Relaxed structures: VClBr3

Hydrostatic pressure was applied to VClBr3. The atoms and the lattice relaxed at each pressure.

VClBr3 (Pmn21), spin-polarized, relaxed in rVV10 (our DFT code):
{"group": "Pmn2_1", "cell": {"a": 7.617, "b": 6.518, "c": 6.316}, "sites": [["Br", "2a", 0, 0.8251, 0.6371], ["Br", "4b", 0.2471, 0.6646, 0.12], ["Cl", "2a", 0, 0.1466, 0.1143], ["V", "2a", 0, 0.8337, 0.0019]]}

VClBr3 (Pmn21), spin-polarized, relaxed in r2SCAN+rVV10 (our DFT code):
{"group": "Pmn2_1", "cell": {"a": 7.738, "b": 6.499, "c": 6.333}, "sites": [["Br", "2a", 0, 0.8092, 0.641], ["Br", "4b", 0.2432, 0.6766, 0.1194], ["Cl", "2a", 0, 0.1472, 0.1137], ["V", "2a", 0, 0.8373, 0.9999]]}

VClBr3 (Pmn21), spin-polarized, relaxed in SCAN+rVV10 (VASP):
{"group": "Pmn2_1", "cell": {"a": 7.743, "b": 6.445, "c": 6.345}, "sites": [["Br", "2a", 0, 0.8091, 0.6415], ["Br", "4b", 0.243, 0.6773, 0.1198], ["Cl", "2a", 0, 0.1497, 0.1131], ["V", "2a", 0, 0.8378, 0.9991]]}

VClBr3 (Pmn21), spin-polarized, relaxed in HSE06+D3(BJ) (our DFT code):
{"group": "Pmn2_1", "cell": {"a": 7.735, "b": 6.489, "c": 6.334}, "sites": [["Br", "2a", 0, 0.8089, 0.6428], ["Br", "4b", 0.2418, 0.6785, 0.1183], ["Cl", "2a", 0, 0.1464, 0.1145], ["V", "2a", 0, 0.8388, 0.9994]]}

VClBr3 (Pmn21), spin-polarized, relaxed in LDA (CP2K):
{"group": "Pmn2_1", "cell": {"a": 7.403, "b": 6.323, "c": 6.123}, "sites": [["Br", "2a", 0, 0.8284, 0.6343], ["Br", "4b", 0.2486, 0.663, 0.1201], ["Cl", "2a", 0, 0.1514, 0.1158], ["V", "2a", 0, 0.8357, 0.0028]]}

VClBr3 (Pmn21), at 1 GPa, spin-polarized, relaxed in r2SCAN+D3(BJ) (our DFT code):
{"group": "Pmn2_1", "cell": {"a": 7.567, "b": 6.346, "c": 6.179}, "sites": [["Br", "2a", 0, 0.811, 0.6336], ["Br", "4b", 0.2479, 0.6748, 0.1207], ["Cl", "2a", 0, 0.1571, 0.1178], ["V", "2a", 0, 0.8406, 0.0005]]}

VClBr3 (Pmn21), at 1 GPa, spin-polarized, relaxed in rVV10 (our DFT code):
{"group": "Pmn2_1", "cell": {"a": 7.451, "b": 6.37, "c": 6.15}, "sites": [["Br", "2a", 0, 0.8273, 0.6292], ["Br", "4b", 0.2482, 0.3372, 0.6214], ["Cl", "2a", 0, 0.1571, 0.1183], ["V", "2a", 0, 0.8373, 0.0031]]}

VClBr3 (Pmn21), at 1 GPa, spin-polarized, relaxed in r2SCAN+rVV10 (our DFT code):
{"group": "Pmn2_1", "cell": {"a": 7.534, "b": 6.319, "c": 6.148}, "sites": [["Br", "2a", 0, 0.8115, 0.6318], ["Br", "4b", 0.2489, 0.6745, 0.1212], ["Cl", "2a", 0, 0.1595, 0.1186], ["V", "2a", 0, 0.8416, 0.0006]]}

VClBr3 (Pmn21), at 1 GPa, spin-polarized, relaxed in HSE06+D3(BJ) (our DFT code):
{"group": "Pmn2_1", "cell": {"a": 7.524, "b": 6.297, "c": 6.139}, "sites": [["Br", "2a", 0, 0.8095, 0.633], ["Br", "4b", 0.2475, 0.6768, 0.1207], ["Cl", "2a", 0, 0.1596, 0.1193], ["V", "2a", 0, 0.8434, 0.9996]]}

VClBr3 (Pmn21), at 2 GPa, spin-polarized, relaxed in r2SCAN+D3(BJ) (our DFT code):
{"group": "Pmn2_1", "cell": {"a": 7.434, "b": 6.227, "c": 6.051}, "sites": [["Br", "2a", 0, 0.8123, 0.6273], ["Br", "4b", 0.2484, 0.3264, 0.622], ["Cl", "2a", 0, 0.1658, 0.1208], ["V", "2a", 0, 0.8437, 0.0011]]}

VClBr3 (Pmn21), at 2 GPa, spin-polarized, relaxed in rVV10 (our DFT code):
{"group": "Pmn2_1", "cell": {"a": 7.341, "b": 6.273, "c": 6.036}, "sites": [["Br", "2a", 0, 0.8285, 0.624], ["Br", "4b", 0.2451, 0.3384, 0.6222], ["Cl", "2a", 0, 0.1646, 0.1207], ["V", "2a", 0, 0.8401, 0.0041]]}

VClBr3 (Pmn21), at 2 GPa, spin-polarized, relaxed in r2SCAN+rVV10 (our DFT code):
{"group": "Pmn2_1", "cell": {"a": 7.411, "b": 6.207, "c": 6.029}, "sites": [["Br", "2a", 0, 0.8127, 0.626], ["Br", "4b", 0.2477, 0.3265, 0.6223], ["Cl", "2a", 0, 0.1679, 0.1216], ["V", "2a", 0, 0.8447, 0.0011]]}

VClBr3 (Pmn21), at 2 GPa, spin-polarized, relaxed in HSE06+D3(BJ) (our DFT code):
{"group": "Pmn2_1", "cell": {"a": 7.394, "b": 6.177, "c": 6.015}, "sites": [["Br", "2a", 0, 0.8096, 0.6267], ["Br", "4b", 0.2491, 0.3238, 0.6221], ["Cl", "2a", 0, 0.1686, 0.1225], ["V", "2a", 0, 0.8472, 0.9998]]}

VClBr3 (Pmn21), at 2 GPa, spin-polarized, relaxed in LDA (CP2K):
{"group": "Pmn2_1", "cell": {"a": 7.163, "b": 6.115, "c": 5.861}, "sites": [["Br", "2a", 0, 0.8317, 0.6225], ["Br", "4b", 0.2443, 0.3403, 0.6213], ["Cl", "2a", 0, 0.1689, 0.1219], ["V", "2a", 0, 0.8425, 0.0063]]}

VClBr3 (Pmn21), at 3 GPa, spin-polarized, relaxed in r2SCAN+D3(BJ) (our DFT code):
{"group": "Pmn2_1", "cell": {"a": 7.336, "b": 6.14, "c": 5.956}, "sites": [["Br", "2a", 0, 0.8131, 0.6228], ["Br", "4b", 0.2458, 0.3271, 0.6229], ["Cl", "2a", 0, 0.1726, 0.1231], ["V", "2a", 0, 0.8463, 0.0017]]}

VClBr3 (Pmn21), at 3 GPa, spin-polarized, relaxed in rVV10 (our DFT code):
{"group": "Pmn2_1", "cell": {"a": 7.256, "b": 6.2, "c": 5.947}, "sites": [["Br", "2a", 0, 0.8294, 0.6201], ["Br", "4b", 0.2428, 0.3393, 0.6227], ["Cl", "2a", 0, 0.1705, 0.1225], ["V", "2a", 0, 0.8424, 0.0053]]}

VClBr3 (Pmn21), at 3 GPa, spin-polarized, relaxed in r2SCAN+rVV10 (our DFT code):
{"group": "Pmn2_1", "cell": {"a": 7.319, "b": 6.124, "c": 5.939}, "sites": [["Br", "2a", 0, 0.8134, 0.6216], ["Br", "4b", 0.2452, 0.3271, 0.6231], ["Cl", "2a", 0, 0.1745, 0.1237], ["V", "2a", 0, 0.8473, 0.0017]]}

VClBr3 (Pmn21), at 3 GPa, spin-polarized, relaxed in HSE06+D3(BJ) (our DFT code):
{"group": "Pmn2_1", "cell": {"a": 7.297, "b": 6.088, "c": 5.922}, "sites": [["Br", "2a", 0, 0.809, 0.622], ["Br", "4b", 0.2466, 0.3239, 0.6232], ["Cl", "2a", 0, 0.1758, 0.1249], ["V", "2a", 0, 0.8504, 0]]}

VClBr3 (Pmn21), at 4 GPa, spin-polarized, relaxed in r2SCAN+D3(BJ) (our DFT code):
{"group": "Pmn2_1", "cell": {"a": 7.26, "b": 6.07, "c": 5.879}, "sites": [["Br", "2a", 0, 0.8138, 0.6191], ["Br", "4b", 0.2437, 0.3276, 0.6236], ["Cl", "2a", 0, 0.1783, 0.1248], ["V", "2a", 0, 0.8485, 0.0023]]}

VClBr3 (Pmn21), at 4 GPa, spin-polarized, relaxed in rVV10 (our DFT code):
{"group": "Pmn2_1", "cell": {"a": 7.186, "b": 6.143, "c": 5.871}, "sites": [["Br", "2a", 0, 0.8303, 0.617], ["Br", "4b", 0.241, 0.3402, 0.6231], ["Cl", "2a", 0, 0.1756, 0.1237], ["V", "2a", 0, 0.8444, 0.0065]]}

VClBr3 (Pmn21), at 4 GPa, spin-polarized, relaxed in r2SCAN+rVV10 (our DFT code):
{"group": "Pmn2_1", "cell": {"a": 7.246, "b": 6.058, "c": 5.865}, "sites": [["Br", "2a", 0, 0.8138, 0.6182], ["Br", "4b", 0.2432, 0.3276, 0.6237], ["Cl", "2a", 0, 0.18, 0.1254], ["V", "2a", 0, 0.8495, 0.0023]]}

VClBr3 (Pmn21), at 4 GPa, spin-polarized, relaxed in SCAN+rVV10 (VASP):
{"group": "Pmn2_1", "cell": {"a": 7.254, "b": 6.068, "c": 5.862}, "sites": [["Br", "2a", 0, 0.8156, 0.6194], ["Br", "4b", 0.2426, 0.3293, 0.6229], ["Cl", "2a", 0, 0.1763, 0.1243], ["V", "2a", 0, 0.8457, 0.0039]]}

VClBr3 (Pmn21), at 4 GPa, spin-polarized, relaxed in HSE06+D3(BJ) (our DFT code):
{"group": "Pmn2_1", "cell": {"a": 7.221, "b": 6.013, "c": 5.848}, "sites": [["Br", "2a", 0, 0.8086, 0.6182], ["Br", "4b", 0.2448, 0.3235, 0.6241], ["Cl", "2a", 0, 0.1824, 0.1271], ["V", "2a", 0, 0.8537, 0.9998]]}
